Relaxed structures: SnSiGe2

A uniaxial stress strained SnSiGe2 along [001]. Positive strain is tensile. The atoms and the rest of the lattice relaxed, so that the only stress is the imposed one.

SnSiGe2 (I-42d), relaxed in PBE (GPAW):
{"group": "I-42d", "cell": {"a": 5.907, "c": 11.717}, "sites": [["Ge", "8d", 0.2167, 0.75, 0.625], ["Si", "4b", 0, 0, 0.5], ["Sn", "4a", 0, 0, 0]]}

SnSiGe2 (I-42d), relaxed in r2SCAN (GPAW):
{"group": "I-42d", "cell": {"a": 5.838, "c": 11.585}, "sites": [["Ge", "8d", 0.2174, 0.75, 0.625], ["Si", "4b", 0, 0, 0.5], ["Sn", "4a", 0, 0, 0]]}

SnSiGe2 (I-42d), -1% uniaxial strain along [001], relaxed in PBE (GPAW):
{"group": "I-42d", "cell": {"a": 5.924, "c": 11.6}, "sites": [["Ge", "8d", 0.2168, 0.75, 0.625], ["Si", "4b", 0, 0, 0.5], ["Sn", "4a", 0, 0, 0]]}

SnSiGe2 (I-42d), +1% uniaxial strain along [001], relaxed in PBE (GPAW):
{"group": "I-42d", "cell": {"a": 5.891, "c": 11.835}, "sites": [["Ge", "8d", 0.2167, 0.75, 0.625], ["Si", "4b", 0, 0, 0.5], ["Sn", "4a", 0, 0, 0]]}

SnSiGe2 (I-42d), +2% uniaxial strain along [001], relaxed in PBE (GPAW):
{"group": "I-42d", "cell": {"a": 5.877, "c": 11.952}, "sites": [["Ge", "8d", 0.2167, 0.75, 0.625], ["Si", "4b", 0, 0, 0.5], ["Sn", "4a", 0, 0, 0]]}

SnSiGe2 (I-42d), +2% uniaxial strain along [001], relaxed in r2SCAN (GPAW):
{"group": "I-42d", "cell": {"a": 5.807, "c": 11.817}, "sites": [["Ge", "8d", 0.2174, 0.75, 0.625], ["Si", "4b", 0, 0, 0.5], ["Sn", "4a", 0, 0, 0]]}

SnSiGe2 (I-42d), +2% uniaxial strain along [001], other dimensions held, relaxed in PBE (GPAW):
{"group": "I-42d", "cell": {"a": 5.907, "c": 11.952}, "sites": [["Ge", "8d", 0.2168, 0.75, 0.625], ["Si", "4b", 0, 0, 0.5], ["Sn", "4a", 0, 0, 0]]}
